Relaxed structures: CdZnCl4

Biaxial strain was applied to CdZnCl4 in the (100) plane. Positive strain is tensile. Indices refer to the conventional cell of the ordered crystal (C2/m). On the hexagonal axes of the simpler crystal in which Zn and Cd aren't told apart, (100) is of the type {0001}. The atoms and the rest of the lattice relaxed, so that the only stress is the imposed one.

CdZnCl4 (C2/m), -1.2% biaxial strain in the (100) plane, relaxed in PBE+D3(BJ) (VASP):
{"group": "C2/m", "cell": {"a": 11.949, "b": 3.647, "c": 6.381, "beta": 100.67}, "sites": [["Cd", "2a", 0, 0, 0], ["Cl", "4i", 0.119, 0, 0.3892], ["Cl", "4i", 0.1243, 0.5, 0.8554], ["Zn", "2d", 0, 0.5, 0.5]]}

CdZnCl4 (C2/m), +1.2% biaxial strain in the (100) plane, relaxed in PBE+D3(BJ) (VASP):
{"group": "C2/m", "cell": {"a": 11.735, "b": 3.735, "c": 6.536, "beta": 101.14}, "sites": [["Cd", "2a", 0, 0, 0], ["Cl", "4i", 0.1183, 0, 0.3891], ["Cl", "4i", 0.1226, 0.5, 0.8547], ["Zn", "2d", 0, 0.5, 0.5]]}

CdZnCl4 (C2/m), +2.4% biaxial strain in the (100) plane, relaxed in PBE+D3(BJ) (VASP):
{"group": "C2/m", "cell": {"a": 11.624, "b": 3.78, "c": 6.613, "beta": 101.37}, "sites": [["Cd", "2a", 0, 0, 0], ["Cl", "4i", 0.118, 0, 0.389], ["Cl", "4i", 0.1218, 0.5, 0.8545], ["Zn", "2d", 0, 0.5, 0.5]]}

CdZnCl4 (C2/m), +2.4% biaxial strain in the (100) plane, other dimensions held, relaxed in PBE+D3(BJ) (VASP):
{"group": "C2/m", "cell": {"a": 11.853, "b": 3.78, "c": 6.613, "beta": 101.17}, "sites": [["Cd", "2a", 0, 0, 0], ["Cl", "4i", 0.1161, 0, 0.3884], ["Cl", "4i", 0.1198, 0.5, 0.8539], ["Zn", "2d", 0, 0.5, 0.5]]}
